Crystal record: Tl4Bi3Sb (I4/mmm)

Tl4Bi3Sb was built from InBi (P4/nmm) by replacing 25% of the Bi by Sb in an ordered pattern, then replacing In by Tl.

How was it computed?
PBEsol: plane-wave DFT (our DFT code), gave the structure
HSE06: hybrid DFT (our DFT code), relaxed for itself
r2SCAN: meta-GGA DFT (our DFT code), relaxed for itself

Computing times, on virtual CPUs of a shared AMD EPYC server
Method | k-points | One run
PBEsol (our DFT code) | 7×7×7 | 42 s on 1 CPU
r2SCAN (our DFT code) | 7×7×7 | 34 s on 1 CPU
MS-B86bl (VASP) | 7×7×7 | not given
HSE06 (our DFT code) | 6×6×6 | 49 s on 8 CPUs
HSE06 (VASP) | 6×6×6 | not given
One run is the wall time to compute the 8-atom cell from scratch, at fixed geometry with those k-points, plus any analysis of its bands, orbitals and charges, which differs between methods. HSE06 (VASP) takes its exact exchange from every second k-point along each axis.

PBEsol: This metal's shear constants change too much with the k-mesh or smearing to give. HSE06 tends to make a metal's bands too wide and its moments too large, so a GGA is often nearer to measurement. The density of states is a broadened average over interpolated bands, and can be 20% or more from the value at the Fermi level itself.

Where are the atoms?
The crystal is tetragonal (I4/mmm). Its primitive cell in JSON:
{"lattice_angstrom": [[4.7246, 0.0, 5.3081], [0.0, 4.7246, 5.3081], [-4.7246, 0.0, 5.3081]], "species": ["Tl", "Tl", "Tl", "Tl", "Sb", "Bi", "Bi", "Bi"], "fractional": [[0.0, 0.0, 0.0], [0.5, 0.0, 0.5], [0.0, 0.5, 0.5], [0.5, 0.5, 0.0], [0.5, 0.0, 0.0], [0.0, 0.0, 0.5], [0.0, 0.5, 0.0], [0.5, 0.5, 0.5]]}

What does the calculation predict?
Formation energy (eV/atom): PBEsol gives 0.003, HSE06 gives 0.039, r2SCAN gives 0.036
Volume per atom (Å³): PBEsol gives 29.62, HSE06 gives 31.08, r2SCAN gives 31.23
Bulk modulus (GPa): PBEsol gives 45, HSE06 gives 34, r2SCAN gives 40
Density of states at E_F (states/eV per atom): PBEsol gives 0.47, HSE06 gives 0.46, r2SCAN gives 0.43

It has no band gap in PBEsol. It has none in HSE06 either. The hybrid HISS in our DFT code has no result, as its relaxation didn't settle in 14 steps. The machine-learned potential PET-MAD-S 1.6 has no result, as it relaxes the parent to another structure.

What is known of its stability?
At 0 K, PBEsol finds it unstable, with imaginary vibration at the zone centre (down to 41i cm⁻¹).